Relaxed structures: EuZnIn

Biaxial strain was applied to EuZnIn in the (001) plane. Positive strain is tensile. Indices refer to the conventional cell of the ordered crystal (Imm2). The atoms and the rest of the lattice relaxed, so that the only stress is the imposed one.

EuZnIn (Imm2), -0.8% biaxial strain in the (001) plane, spin-polarized, relaxed in PBEsol:
{"group": "Imm2", "cell": {"a": 4.703, "b": 7.438, "c": 8.091}, "sites": [["Eu", "2a", 0, 0, 0.9666], ["Eu", "2b", 0, 0.5, 0.0321], ["In", "4d", 0, 0.2081, 0.3355], ["Zn", "4d", 0, 0.3021, 0.6652]]}

EuZnIn (Imm2), -0.8% biaxial strain in the (001) plane, spin-polarized, relaxed in r2SCAN:
{"group": "Imm2", "cell": {"a": 4.746, "b": 7.648, "c": 8.207}, "sites": [["Eu", "2a", 0, 0, 0.0346], ["Eu", "2b", 0, 0.5, 0.967], ["In", "4d", 0, 0.2963, 0.3345], ["Zn", "4d", 0, 0.2072, 0.6647]]}

EuZnIn (Imm2), -0.8% biaxial strain in the (001) plane, spin-polarized, relaxed in HSE06:
{"group": "Imm2", "cell": {"a": 4.819, "b": 7.766, "c": 8.377}, "sites": [["Eu", "2a", 0, 0, 0.9694], ["Eu", "2b", 0, 0.5, 0.0346], ["In", "4d", 0, 0.2011, 0.3333], ["Zn", "4d", 0, 0.2833, 0.6647]]}

EuZnIn (Imm2), +0.8% biaxial strain in the (001) plane, spin-polarized, relaxed in PBEsol:
{"group": "Imm2", "cell": {"a": 4.779, "b": 7.558, "c": 7.983}, "sites": [["Eu", "2a", 0, 0, 0.0328], ["Eu", "2b", 0, 0.5, 0.963], ["In", "4d", 0, 0.2944, 0.3361], ["Zn", "4d", 0, 0.1939, 0.666]]}

EuZnIn (Imm2), +0.8% biaxial strain in the (001) plane, spin-polarized, relaxed in r2SCAN:
{"group": "Imm2", "cell": {"a": 4.822, "b": 7.771, "c": 8.11}, "sites": [["Eu", "2a", 0, 0, 0.0341], ["Eu", "2b", 0, 0.5, 0.965], ["In", "4d", 0, 0.2978, 0.3351], ["Zn", "4d", 0, 0.2055, 0.6654]]}

EuZnIn (Imm2), +0.8% biaxial strain in the (001) plane, spin-polarized, relaxed in HSE06:
{"group": "Imm2", "cell": {"a": 4.897, "b": 7.891, "c": 8.301}, "sites": [["Eu", "2a", 0, 0, 0.9685], ["Eu", "2b", 0, 0.5, 0.0339], ["In", "4d", 0, 0.2, 0.3337], ["Zn", "4d", 0, 0.284, 0.6651]]}

EuZnIn (Imm2), +1.6% biaxial strain in the (001) plane, spin-polarized, relaxed in PBEsol:
{"group": "Imm2", "cell": {"a": 4.817, "b": 7.618, "c": 7.929}, "sites": [["Eu", "2a", 0, 0, 0.9612], ["Eu", "2b", 0, 0.5, 0.0333], ["In", "4d", 0, 0.2043, 0.3364], ["Zn", "4d", 0, 0.308, 0.6664]]}

EuZnIn (Imm2), +1.6% biaxial strain in the (001) plane, spin-polarized, relaxed in r2SCAN:
{"group": "Imm2", "cell": {"a": 4.861, "b": 7.833, "c": 8.063}, "sites": [["Eu", "2a", 0, 0, 0.034], ["Eu", "2b", 0, 0.5, 0.9638], ["In", "4d", 0, 0.2986, 0.3354], ["Zn", "4d", 0, 0.2043, 0.6657]]}

EuZnIn (Imm2), +1.6% biaxial strain in the (001) plane, spin-polarized, relaxed in HSE06:
{"group": "Imm2", "cell": {"a": 4.936, "b": 7.954, "c": 8.264}, "sites": [["Eu", "2a", 0, 0, 0.9678], ["Eu", "2b", 0, 0.5, 0.0337], ["In", "4d", 0, 0.1994, 0.3339], ["Zn", "4d", 0, 0.2848, 0.6654]]}

EuZnIn (Imm2), +1.6% biaxial strain in the (001) plane, other dimensions held, spin-polarized, relaxed in PBEsol:
{"group": "Imm2", "cell": {"a": 4.817, "b": 7.618, "c": 8.037}, "sites": [["Eu", "2a", 0, 0, 0.9641], ["Eu", "2b", 0, 0.5, 0.0317], ["In", "4d", 0, 0.2057, 0.336], ["Zn", "4d", 0, 0.3052, 0.6661]]}

EuZnIn (Imm2), +1.6% biaxial strain in the (001) plane, other dimensions held, spin-polarized, relaxed in r2SCAN:
{"group": "Imm2", "cell": {"a": 4.861, "b": 7.833, "c": 8.157}, "sites": [["Eu", "2a", 0, 0, 0.9667], ["Eu", "2b", 0, 0.5, 0.0326], ["In", "4d", 0, 0.2025, 0.3348], ["Zn", "4d", 0, 0.2915, 0.6655]]}

EuZnIn (Imm2), +1.6% biaxial strain in the (001) plane, other dimensions held, spin-polarized, relaxed in HSE06:
{"group": "Imm2", "cell": {"a": 4.936, "b": 7.954, "c": 8.338}, "sites": [["Eu", "2a", 0, 0, 0.9695], ["Eu", "2b", 0, 0.5, 0.0328], ["In", "4d", 0, 0.2002, 0.3336], ["Zn", "4d", 0, 0.2823, 0.6652]]}
